Relaxed structures: Mg3ZnO4

One point defect at a time was put into Mg3ZnO4: O vacancy (next to 4 Mg and 2 Zn); Mg vacancy; Zn vacancy. The perfect cell has 32 atoms. Its lattice was held, and the atoms relaxed.

A neutral O vacancy (next to 4 Mg and 2 Zn) in Mg3ZnO4 (Pm-3m), 32-atom cell, relaxed in r2SCAN (VASP):
{"group": "I4/mmm", "cell": {"a": 8.437, "c": 8.437}, "sites": [["Mg", "8f", 0.25, 0.25, 0.25], ["Mg", "8i", 0, 0.2432, 0], ["Mg", "8j", 0, 0.2588, 0.5], ["O", "2a", 0, 0, 0], ["O", "4c", 0, 0.5, 0], ["O", "8h", 0.25, 0.25, 0], ["O", "16n", 0, 0.2507, 0.2511], ["Zn", "4d", 0, 0.5, 0.25], ["Zn", "4e", 0, 0, 0.2818]]}

A neutral Mg vacancy in Mg3ZnO4 (Pm-3m), 32-atom cell, spin-polarized, relaxed in r2SCAN (VASP):
{"group": "I4/mmm", "cell": {"a": 8.437, "c": 8.437}, "sites": [["Mg", "2a", 0, 0, 0], ["Mg", "4c", 0, 0.5, 0], ["Mg", "16n", 0, 0.2448, 0.2544], ["O", "4d", 0, 0.5, 0.25], ["O", "4e", 0, 0, 0.2346], ["O", "8f", 0.25, 0.25, 0.25], ["O", "8i", 0, 0.2514, 0], ["O", "8j", 0, 0.2629, 0.5], ["Zn", "8h", 0.2434, 0.2434, 0.5]]}

A neutral Zn vacancy in Mg3ZnO4 (Pm-3m), 32-atom cell, spin-polarized, relaxed in r2SCAN (VASP):
{"group": "Im-3m", "cell": {"a": 8.437}, "sites": [["Mg", "24h", 0, 0.2464, 0.2464], ["O", "8c", 0.25, 0.25, 0.25], ["O", "12d", 0, 0.25, 0.5], ["O", "12e", 0, 0, 0.266], ["Zn", "6b", 0, 0, 0.5]]}
